Relaxed structures: TiSe2

In TiSe2, one Ti atom in 9 was replaced by Sc or Fe. All runs used one cell of 27 atoms, in which the atoms and the lattice relaxed.

TiSe2 (P-3m1), relaxed in rev-vdW-DF2 (VASP):
{"group": "P-3m1", "cell": {"a": 3.519, "c": 5.994}, "sites": [["Se", "2d", "1/3", "2/3", 0.2583], ["Ti", "1a", 0, 0, 0]]}

Sc substituting for Ti in TiSe2 (P-3m1), 1 in 9, relaxed in rev-vdW-DF2 (VASP):
{"group": "R-3m", "cell": {"a": 10.665, "c": 17.848}, "sites": [["Sc", "3a", 0, 0, 0], ["Se", "18h", 0.1018, 0.5509, 0.7542], ["Se", "18h", 0.1105, 0.221, 0.4186], ["Se", "18h", 0.1108, 0.5554, 0.4196], ["Ti", "6c", 0, 0, 0.3325], ["Ti", "18f", 0, 0.3333, 0]]}

Sc substituting for Ti in TiSe2 (P-3m1), 1 in 9, relaxed in r2SCAN+rVV10 (VASP):
{"group": "R-3m", "cell": {"a": 10.745, "c": 17.996}, "sites": [["Sc", "3a", 0, 0, 0], ["Se", "18h", 0.1012, 0.5506, 0.7522], ["Se", "18h", 0.1105, 0.221, 0.4163], ["Se", "18h", 0.1108, 0.5554, 0.4176], ["Ti", "6c", 0, 0, 0.3325], ["Ti", "18f", 0, 0.3329, 0]]}

Fe substituting for Ti in TiSe2 (P-3m1), 1 in 9, spin-polarized, relaxed in rev-vdW-DF2 (VASP):
{"group": "R-3m", "cell": {"a": 10.465, "c": 18.025}, "sites": [["Fe", "3a", 0, 0, 0], ["Se", "18h", 0.1067, 0.2134, 0.0847], ["Se", "18h", 0.1096, 0.5548, 0.0868], ["Se", "18h", 0.111, 0.222, 0.7527], ["Ti", "6c", 0, 0, 0.3354], ["Ti", "18f", 0, 0.3296, 0]]}
